Crystal record: Ga4Ge4Te3S (Pm)

Ga4Ge4Te3S was derived from GaGeTe (R-3m) by replacing 25% of the Te by S in an ordered pattern.

rev-vdW-DF2: plane-wave DFT (VASP), gave the structure
HSE06+D3(BJ): hybrid DFT (VASP), at the rev-vdW-DF2 geometry
PET-OMat-S+D3(BJ): machine-learned potential, relaxed for itself

Computing times, on virtual CPUs of a shared AMD EPYC server
Method | k-points | One run
rev-vdW-DF2 (VASP) | 6×4×2 | not given
r2SCAN+D3(BJ) (GPAW) | 6×4×2 | 3.1 min on 2 CPUs
TASK (GPAW) | 6×4×2 | 2.7 min on 2 CPUs
HSE06+D3(BJ) (VASP) | 3×2×1 | not given
PET-OMat-S+D3(BJ) | n/a | under 1 s on 1 CPU
One run is the wall time to compute the 12-atom cell from scratch, at fixed geometry with those k-points, plus any analysis of its bands, orbitals and charges, which differs between methods.

Spin-orbit coupling is left out of the properties listed below, though the crystal holds Te. The formation energy's elemental references include the S8 molecule.

Property | Method and value
Band gap (eV) | rev-vdW-DF2 gives 0.27, HSE06+D3(BJ) gives 0.77
Formation energy (eV/atom) | rev-vdW-DF2 gives −0.266, PET-OMat-S+D3(BJ) gives −0.261
Volume per atom (Å³) | rev-vdW-DF2 gives 26.99, PET-OMat-S+D3(BJ) gives 26.39
Bulk modulus (GPa) | PET-OMat-S+D3(BJ) gives 33

The hybrid M06-HF in the program VASP has no result, as it failed a test of convergence.

At 0 K, PET-OMat-S+D3(BJ) finds no imaginary vibration in a supercell of 48 atoms. Its rev-vdW-DF2 energy of mixing from GaGeTe and GaGeS in the R-3m structure is +8 meV/atom.

Monoclinic, Pm (No. 6), with a = 6.953 Å, b = 4.035 Å, c = 11.766 Å, β = 101.1°
Ga 1a (0.751, 0, 0.2520), 1b (0.253, 1/2, 0.2582), 1a (0.236, 0, 0.7518), 1b (0.767, 1/2, 0.7503)
Ge 1a (0.820, 0, 0.4637), 1b (0.323, 1/2, 0.4710), 1a (0.175, 0, 0.5389), 1b (0.682, 1/2, 0.5383)
S 1b (0.109, 1/2, 0.8320)
Te 1a (0.621, 0, 0.8597), 1b (0.885, 1/2, 0.1414), 1a (0.378, 0, 0.1426)